Crystal record: IrCo2PdGa4 (R-3m)

IrCo2PdGa4 was built from IrCo2NiGa4 (R-3m) by replacing Ni by Pd.

Structure relaxed by r2SCAN in our DFT code. Relaxed separately: the hybrid HSE06 (our DFT code), PBEsol (our DFT code) and the machine-learned potential MACE-MPA-0.

Computing times, on virtual CPUs of a shared AMD EPYC server
Method | k-points | One run
r2SCAN (our DFT code) | 10×10×10 | 81 s on 2 CPUs
PBEsol (our DFT code) | 10×10×10 | 96 s on 1 CPU
r2SCAN (our DFT code, second run) | 10×10×10 | 88 s on 1 CPU
HSE06 (our DFT code) | 8×8×8 | 49 s on 16 CPUs
HSE12s (our DFT code) | 8×8×8 | 61 s on 16 CPUs
MACE-MPA-0 | n/a | under 1 s on 1 CPU
PBEsol+DMFT (w2dynamics) | 10×10×10 | not given
One run is the wall time to compute the 8-atom cell from scratch, at fixed geometry with those k-points, plus any analysis of its bands, orbitals and charges, which differs between methods. DMFT's k-points and times are for primitive cells, which can have fewer atoms, and one run covers its bands and all the iterations of its loop.

r2SCAN tends to overstate a metal's moments. HSE06 tends to make a metal's bands too wide and its moments too large, so a GGA is often nearer to measurement. The density of states is a broadened average over interpolated bands, and can be 20% or more from the value at the Fermi level itself. The spins were started parallel, and another order may lie lower.

data_IrCo2PdGa4
_symmetry_space_group_name_H-M 'R-3m'
_symmetry_Int_Tables_number 166
_cell_length_a 4.215
_cell_length_b 4.215
_cell_length_c 20.571
_cell_angle_alpha 90
_cell_angle_beta 90
_cell_angle_gamma 120
loop_
_atom_site_label
_atom_site_fract_x
_atom_site_fract_y
_atom_site_fract_z
Co1 0 0 0.2507
Pd1 0 0 0
Ga1 0 0 0.1263
Ga2 0 0 0.3755
Ir1 0 0 0.5

Formation energy (eV/atom): r2SCAN gives −0.336, PBEsol gives −0.364, MACE-MPA-0 gives −0.356
Spin moment per atom (μB): r2SCAN gives 0.28, HSE06 gives 0.36, PBEsol gives 0.19
Volume per atom (Å³): r2SCAN gives 13.19, PBEsol gives 12.91, MACE-MPA-0 gives 13.38
Bulk modulus (GPa): r2SCAN gives 173, PBEsol gives 190, MACE-MPA-0 gives 174
Density of states at E_F (states/eV per atom): r2SCAN gives 0.28, HSE06 gives 0.29, PBEsol gives 0.44
Shear modulus (GPa): r2SCAN gives 62, PBEsol gives 55, MACE-MPA-0 gives 34
Debye temperature from elasticity (K): r2SCAN gives 338, PBEsol gives 318, MACE-MPA-0 gives 254

It has no band gap in r2SCAN. It has none in HSE06 or HSE12s either. GAM in the program VASP disagrees on the formation energy, giving −0.562 eV/atom. Dynamical mean-field theory (PBEsol+DMFT in w2dynamics; U = 7.3 eV and J = 0.88 eV on Co d; U = 5.1 eV and J = 0.7 eV on Pd d) describes the paramagnet at 600 K. Such results depend on U and J. The paramagnet is a metal whose quasiparticles are damped, so its mass enhancement is rough. It has a mass enhancement of 1.8 and no large unscreened d moment.

At 0 K, PBEsol finds no imaginary vibration at the zone centre.